Monoclinic WReS2TeSe from first principles

This crystal was built from WReS2Se2 (Pm; itself made from WSe2 by substitution) by replacing 50% of the Se by Te in an ordered pattern.

Structure relaxed by PBE+D3(BJ) in the program VASP.

Computing times, on virtual CPUs of a shared server
Method | k-points | One run
PBE+D3(BJ) (VASP) | 6×10×3 | 2.1 min on 8 CPUs
r2SCAN+rVV10 (VASP) | 6×10×3 | 8.5 min on 4 CPUs
One run is the wall time to compute the 12-atom cell from scratch, at fixed geometry with those k-points, plus any analysis of its bands, orbitals and charges, which differs between methods.

A machine-learned potential finds that this structure, once disturbed, distorts and gains at least 6 meV per atom. The density of states is a broadened average over interpolated bands, and can be 20% or more from the value at the Fermi level itself. The formation energy's elemental references include the S8 molecule.

The crystal is monoclinic (Pm). Its primitive cell in extended XYZ format, in Å:
12
Lattice="0 5.6423 -0.0095 3.2209 0 0 0 0.1742 -12.8296" pbc="T T T"
S 0 0.998 -4.737
S 1.61 3.93 -4.966
S 0 4.767 -7.989
S 1.61 3.883 -1.688
Se 1.61 1.965 -11.172
Se 0 4.74 -11.426
Te 1.61 1.967 -7.73
Te 0 1.012 -1.44
W 1.61 2.158 -3.35
W 1.61 3.99 -9.601
Re 0 0.835 -9.608
Re 0 4.654 -3.327

Property | PBE+D3(BJ)
Formation energy (eV/atom) | −0.396
Volume per atom (Å³) | 19.43
Density of states within 0.4 eV of E_F (states/eV per atom) | 0.41

It has no band gap in PBE+D3(BJ), and the states at the Fermi level are mainly Re d and W d.